Computed properties of MnCoAs4 (P2/m)

The starting structure is that of FeSb2 (Pnnm), with Fe replaced by equal parts of Mn and Co and Sb replaced by As in one ordered arrangement.

Method
Structure relaxed by PBEsol in the program VASP. Also run on that structure: LAK (VASP). Relaxed separately: the machine-learned potential SevenNet-0.

Computing times, on virtual CPUs of a shared server
Method | k-points | One run
PBEsol (VASP) | 8×14×7 | 2.7 min on 8 CPUs
LAK (VASP) | 8×14×7 | 7.6 min on 12 CPUs
SevenNet-0 | n/a | under 1 s on 1 CPU
One run is the wall time to compute the 6-atom cell from scratch, at fixed geometry with those k-points, plus any analysis of its bands, orbitals and charges, which differs between methods.

The density of states is a broadened average over interpolated bands, and can be 20% or more from the value at the Fermi level itself. The formation energy's elemental references include antiferromagnetic fcc Mn. Bulk MnCoAs4 was computed with parallel spins. At its relaxed geometry under PBEsol, one antiparallel start ends about 30 meV per magnetic atom higher, and no other order was tried.

Structure
The crystal is monoclinic (P2/m). Its primitive cell in POSCAR format:
MnCoAs4
1.0
0 5.2692 0.0002
2.8671 0 0
0 0.0072 -5.9558
Mn Co As
1 1 4
Direct
0 0 0
0.5 0.5 0.5
0.1805 0 0.3614
0.8195 0 0.6386
0.3202 0.5 0.8628
0.6798 0.5 0.1372

Stability
At 0 K, SevenNet-0 finds a vibration that is very soft or unstable.

Properties
Property | Method and value
Formation energy (eV/atom) | PBEsol gives −0.327, SevenNet-0 gives −0.327
Spin moment per atom (μB) | PBEsol gives 0.14, LAK gives 0.35
Volume per atom (Å³) | PBEsol gives 15.00, SevenNet-0 gives 15.70
Bulk modulus (GPa) | SevenNet-0 gives 138
Density of states at E_F (states/eV per atom) | PBEsol gives 0.42, LAK gives 0.32

It has no band gap in PBEsol, and the states at the Fermi level are mainly Mn d and Co d.